Relaxed structures: SiC

In SiC, one Si atom in 36 (site 1 of 2) was replaced by Be or Pb. All runs used one cell of 72 atoms, in which the atoms and the lattice relaxed.

Be substituting for Si (site 1 of 2) in SiC (P63mc), 1 in 36, relaxed in r2SCAN:
{"group": "P3m1", "cell": {"a": 9.221, "c": 10.088}, "sites": [["Be", "1a", 0, 0, 0.0085], ["C", "1a", 0, 0, 0.1879], ["C", "1a", 0, 0, 0.6866], ["C", "1b", "1/3", "2/3", 0.1872], ["C", "1b", "1/3", "2/3", 0.6872], ["C", "1c", "2/3", "1/3", 0.1875], ["C", "1c", "2/3", "1/3", 0.6872], ["C", "3d", 0.1112, 0.5556, 0.4378], ["C", "3d", 0.1114, 0.2228, 0.438], ["C", "3d", 0.2224, 0.4447, 0.9378], ["C", "3d", 0.2257, 0.1128, 0.936], ["C", "3d", 0.4444, 0.2222, 0.4379], ["C", "3d", 0.5555, 0.111, 0.9379], ["C", "6e", 0.0001, 0.3332, 0.1875], ["C", "6e", 0.0002, 0.3335, 0.687], ["Si", "1a", 0, 0, 0.4992], ["Si", "1b", "1/3", "2/3", 0.0001], ["Si", "1b", "1/3", "2/3", 0.4998], ["Si", "1c", "2/3", "1/3", 0.0005], ["Si", "1c", "2/3", "1/3", 0.4998], ["Si", "3d", 0.1095, 0.219, 0.249], ["Si", "3d", 0.111, 0.5555, 0.25], ["Si", "3d", 0.2218, 0.1109, 0.7518], ["Si", "3d", 0.2221, 0.4443, 0.7499], ["Si", "3d", 0.4442, 0.2221, 0.2499], ["Si", "3d", 0.5556, 0.1112, 0.75], ["Si", "6e", 0.0003, 0.3332, 0.4997], ["Si", "6e", 0.0006, 0.3307, 0.0008]]}

Pb substituting for Si (site 1 of 2) in SiC (P63mc), 1 in 36, relaxed in r2SCAN:
{"group": "P3m1", "cell": {"a": 9.284, "c": 10.138}, "sites": [["C", "1a", 0, 0, 0.2153], ["C", "1a", 0, 0, 0.6901], ["C", "1b", "1/3", "2/3", 0.1862], ["C", "1b", "1/3", "2/3", 0.6865], ["C", "1c", "2/3", "1/3", 0.1872], ["C", "1c", "2/3", "1/3", 0.6878], ["C", "3d", 0.1115, 0.5557, 0.4366], ["C", "3d", 0.1124, 0.2248, 0.4424], ["C", "3d", 0.2219, 0.4438, 0.9373], ["C", "3d", 0.2503, 0.1251, 0.9293], ["C", "3d", 0.4443, 0.2222, 0.438], ["C", "3d", 0.5555, 0.111, 0.9382], ["C", "6e", 0.0001, 0.3327, 0.1873], ["C", "6e", 0.0004, 0.3352, 0.6858], ["Pb", "1a", 0, 0, 0.003], ["Si", "1a", 0, 0, 0.5017], ["Si", "1b", "1/3", "2/3", 0.499], ["Si", "1b", "1/3", "2/3", 0.9989], ["Si", "1c", "2/3", "1/3", 0.5], ["Si", "1c", "2/3", "1/3", 0.9998], ["Si", "3d", 0.1112, 0.5556, 0.2492], ["Si", "3d", 0.1126, 0.2252, 0.2564], ["Si", "3d", 0.2222, 0.4444, 0.749], ["Si", "3d", 0.2272, 0.1136, 0.7463], ["Si", "3d", 0.4445, 0.2223, 0.25], ["Si", "3d", 0.5555, 0.111, 0.7503], ["Si", "6e", 0.0004, 0.3349, 0.5002], ["Si", "6e", 0.3376, 0.001, 0.9992]]}

Pb substituting for Si (site 1 of 2) in SiC (P63mc), 1 in 36, relaxed in PBEsol:
{"group": "P3m1", "cell": {"a": 9.283, "c": 10.136}, "sites": [["C", "1a", 0, 0, 0.2155], ["C", "1a", 0, 0, 0.6898], ["C", "1b", "1/3", "2/3", 0.1862], ["C", "1b", "1/3", "2/3", 0.6866], ["C", "1c", "2/3", "1/3", 0.1872], ["C", "1c", "2/3", "1/3", 0.6879], ["C", "3d", 0.1115, 0.5558, 0.4365], ["C", "3d", 0.1124, 0.2248, 0.4425], ["C", "3d", 0.2219, 0.4439, 0.9373], ["C", "3d", 0.25, 0.125, 0.9293], ["C", "3d", 0.4443, 0.2222, 0.438], ["C", "3d", 0.5556, 0.1111, 0.9383], ["C", "6e", 0.0001, 0.3327, 0.1873], ["C", "6e", 0.0004, 0.3353, 0.6858], ["Pb", "1a", 0, 0, 0.0033], ["Si", "1a", 0, 0, 0.5014], ["Si", "1b", "1/3", "2/3", 0.499], ["Si", "1b", "1/3", "2/3", 0.9989], ["Si", "1c", "2/3", "1/3", 0.5001], ["Si", "1c", "2/3", "1/3", 0.9999], ["Si", "3d", 0.1112, 0.5556, 0.2491], ["Si", "3d", 0.1128, 0.2256, 0.2564], ["Si", "3d", 0.2222, 0.4444, 0.749], ["Si", "3d", 0.227, 0.1135, 0.746], ["Si", "3d", 0.4445, 0.2223, 0.25], ["Si", "3d", 0.5555, 0.111, 0.7504], ["Si", "6e", 0.0004, 0.335, 0.5001], ["Si", "6e", 0.3374, 0.0008, 0.9993]]}
